Relaxed structures: RbAlSiO4

In RbAlSiO4, every Al atom was replaced by Sc, Ga or In. Each began in the structure of RbAlSiO4, and the atoms and the lattice relaxed within its symmetry.

RbGaSiO4 (P63), held on the lattice of RbAlSiO4, relaxed in PBE (VASP):
{"group": "P6_3", "cell": {"a": 5.338, "c": 8.896}, "sites": [["Ga", "2b", "1/3", "2/3", 0.4553], ["O", "2b", "1/3", "2/3", 0.2496], ["O", "6c", 0.0258, 0.6322, 0.009], ["Rb", "2a", 0, 0, 0.26], ["Si", "2b", "1/3", "2/3", 0.0674]]}
